GdY4Zn5 (P4/mmm)

The starting structure is that of CeY4Zn5 (P4/mmm), with Ce replaced by Gd.

Method
VASP relaxed the atoms and the lattice in PBE+U, with PBE PAW potentials (Zn, Y_sv, Gd), a 520 eV cutoff, Gaussian smearing of 0.1 eV, U = 6 eV on Gd f and 7×7×1 k-points along the computed cell's own vectors. The spins are collinear and spin–orbit coupling is left out, so no moment has an orbital part. An atom's moment is the part within a sphere round it, so the atoms' moments needn't add up to the cell's. In a test, a search of spin orders like the one below ended with antiparallel spins for three in four known antiferromagnets, and with parallel ones for seven in eight ferromagnets.

Computing times, on virtual CPUs of a shared Intel Xeon server
Method | k-points | Work | Runs | Total CPU time
PBE+U (VASP) | 7×7×1 | 1 cell of 20 atoms, relaxed | 8 | 37 h
A total includes any relaxation, mostly from another method's geometry, and further runs for band edges, spin states, other properties or references, whose cells and meshes can differ.

The PBE+U formation energy is against the pure elements, each relaxed by the same method, and has no fitted corrections. In a test on known compounds, such values lay typically 0.05 eV per atom from measured enthalpies, and over 0.18 in one case of ten. It doesn't show whether the crystal is stable against other compounds.

Results
Net spin moment of the 20-atom cell: PBE+U gives 0.00 μB
Formation energy: PBE+U gives −0.362 eV/atom
Volume: PBE+U gives 23.06 Å³ per atom

In PBE+U the state given has antiparallel spins that cancel, and no gap or one of under 0.1 eV. Its spins started with sizes of 7 μB on Gd. The cell was doubled to hold this order. The crystal was first relaxed from a start with parallel spins, and two other patterns of signs were then tried at that geometry. The lower lay 1 meV per atom of Gd below the first state, so it was relaxed in its turn and is the one given. The first had parallel spins, with a net moment of 16.13 μB for this cell. So small a difference leaves the true order open. The relaxation kept the symmetry of the atoms and their starting spins. Any distortions of under 0.02 Å were then averaged out.

Structure
The crystal is tetragonal (P4/mmm). Its 20-atom cell in fractional coordinates:
a, b, c = 3.589, 3.589, 35.809 Å; α, β, γ = 90°, 90°, 90°
Zn 0.5 0.5 0.0516
Zn 0.5 0.5 0.1506
Zn 0.5 0.5 0.25
Zn 0.5 0.5 0.3494
Zn 0.5 0.5 0.4484
Zn 0.5 0.5 0.5516
Zn 0.5 0.5 0.6506
Zn 0.5 0.5 0.75
Zn 0.5 0.5 0.8494
Zn 0.5 0.5 0.9484
Y 0 0 0.1006
Y 0 0 0.2003
Y 0 0 0.2997
Y 0 0 0.3994
Y 0 0 0.6006
Y 0 0 0.7003
Y 0 0 0.7997
Y 0 0 0.8994
Gd 0 0 0
Gd 0 0 0.5

Spin moments in μB, in the same order of atoms:
PBE+U: 0.01 0.00 0.00 0.00 −0.01 −0.01 0.00 0.00 0.00 0.01 0.06 0.02 −0.02 −0.06 −0.06 −0.02 0.02 0.06 7.06 −7.06